Tetragonal Sc2TiAl from first principles

Sc2TiAl was built from Sc2NbAl (P4/mmm) by replacing Nb by Ti.

How was it computed?
Structure relaxed by r2SCAN in our DFT code. Relaxed separately: the hybrid HSE06 (our DFT code) and PBEsol (our DFT code).

Computing times, on virtual CPUs of a shared AMD EPYC server
Method | k-points | One run
r2SCAN (our DFT code) | 9×9×9 | 49 s on 1 CPU
r2SCAN (VASP) | 9×9×9 | not given
PBEsol (our DFT code) | 9×9×9 | 34 s on 1 CPU
r2SCAN+rVV10 (our DFT code) | 9×9×9 | 42 s on 1 CPU
HISS (our DFT code) | 7×7×7 | 48 s on 4 CPUs
HSE06 (our DFT code) | 7×7×7 | 48 s on 4 CPUs
PBEsol+DMFT (w2dynamics) | 12×12×12 | not given
One run is the wall time to compute the 4-atom cell from scratch, at fixed geometry with those k-points, plus any analysis of its bands, orbitals and charges, which differs between methods. DMFT's k-points and times are for primitive cells, which can have fewer atoms, and one run covers its bands and all the iterations of its loop.

r2SCAN tends to overstate a metal's moments. HSE06 tends to make a metal's bands too wide and its moments too large, so a GGA is often nearer to measurement. The density of states is a broadened average over interpolated bands, and can be 20% or more from the value at the Fermi level itself. The spins were started parallel, and another order may lie lower.

Where are the atoms?
data_Sc2TiAl
_symmetry_space_group_name_H-M 'P4/mmm'
_symmetry_Int_Tables_number 123
_cell_length_a 4.372
_cell_length_b 4.372
_cell_length_c 4.24
_cell_angle_alpha 90
_cell_angle_beta 90
_cell_angle_gamma 90
loop_
_atom_site_label
_atom_site_fract_x
_atom_site_fract_y
_atom_site_fract_z
Al1 0.5 0.5 0
Sc1 0 0.5 0.5
Ti1 0 0 0

What does the calculation predict?
Property | Method and value
Formation energy (eV/atom) | r2SCAN gives −0.262, HSE06 gives −0.294, PBEsol gives −0.190
Spin moment per atom (μB) | r2SCAN gives 0.63, HSE06 gives 0.64, PBEsol gives 0.28
Volume per atom (Å³) | r2SCAN gives 20.26, HSE06 gives 20.43, PBEsol gives 19.22
Bulk modulus (GPa) | PBEsol gives 63
Density of states at E_F (states/eV per atom) | r2SCAN gives 0.63, HSE06 gives 0.50, PBEsol gives 1.30
Shear modulus (GPa) | PBEsol gives 49

It has no band gap in r2SCAN, and the states at the Fermi level are mainly Sc d and Ti d. It has none in HISS or HSE06 either. The machine-learned potential MACE-MPA-0 disagrees on the bulk modulus, giving 88 GPa. Dynamical mean-field theory (PBEsol+DMFT in w2dynamics; U = 3.7 eV and J = 0.57 eV on Ti d) describes the paramagnet at 600 K. Such results depend on U and J. The paramagnet is a metal whose quasiparticles are damped, so its mass enhancement is rough. It has a mass enhancement of 1.5 and unscreened d moments of up to 0.9 μB.

What is known of its stability?
At 0 K, PBEsol finds no imaginary vibration at the zone centre.